Monoclinic PbCd3SeS3 from first principles

This crystal was built from PbCd3S4 (Cm; itself made from CdS by substitution) by replacing 25% of the S by Se in an ordered pattern.

Method
r2SCAN: meta-GGA DFT (our DFT code), gave the structure
HSE06: hybrid DFT (our DFT code), relaxed for itself
PBEsol: plane-wave DFT (our DFT code), relaxed for itself

Computing times, on virtual CPUs of a shared AMD EPYC server
Method | k-points | One run
r2SCAN (our DFT code) | 6×4×6 | 2.2 min on 1 CPU
PBEsol (our DFT code) | 6×4×6 | 83 s on 1 CPU
GLLB-SC (GPAW) | 6×4×6 | not given
HSE06 (our DFT code) | 4×3×4 | 1.9 min on 2 CPUs
DD-r2SCANH (our DFT code) | 3×3×3 | 71 s on 2 CPUs
One run is the wall time to compute the 8-atom cell from scratch, at fixed geometry with those k-points, plus any analysis of its bands, orbitals and charges, which differs between methods. One run of DD-r2SCANH (our DFT code) leaves out the run for its permittivity. Semilocal runs correct the energies, forces and stresses of HSE06 (our DFT code) for a coarse k-mesh, and a single run's time leaves them out.

Spin-orbit coupling is left out of the properties listed below, though the crystal holds Pb. The formation energy's elemental references include the S8 molecule. The HSE06 k-mesh is coarse, which can put its gap about 0.05 eV off.

Properties
Property | r2SCAN | HSE06 | PBEsol
Band gap (eV) | 1.65 | 1.99 | 1.26
Formation energy (eV/atom) | −0.703 | −0.651 | −0.526
Volume per atom (Å³) | 27.02 | 27.37 | 26.06
Bulk modulus (GPa) | 38 | 34 | 39
Harmonic-mean electron mass (m_e) | 0.422 | n/a | n/a
Harmonic-mean hole mass (m_e) | 0.88 | n/a | n/a

In r2SCAN the gap is indirect; the valence edge is mainly S p.

Stability
At 0 K, PBEsol finds no imaginary vibration at the zone centre.

Structure
{"space_group": "Cm (No. 8)", "abc_angstrom": [15.118, 4.304, 7.007], "angles": [90, 108.52, 90], "sites": [["Se", "2a", 0.0499, 0, 0.4102], ["S", "2a", 0.7882, 0, 0.4351], ["S", "2a", 0.5893, 0, 0.9093], ["S", "2a", 0.3304, 0, 0.9507], ["Cd", "2a", 0.237, 0, 0.5603], ["Cd", "2a", 0.7667, 0, 0.0648], ["Cd", "2a", 0.5092, 0, 0.1796], ["Pb", "2a", 0.9753, 0, 0.736]]}

Pb has 3 S at 2.78 to 2.94 and 1 Se at 2.85 Å.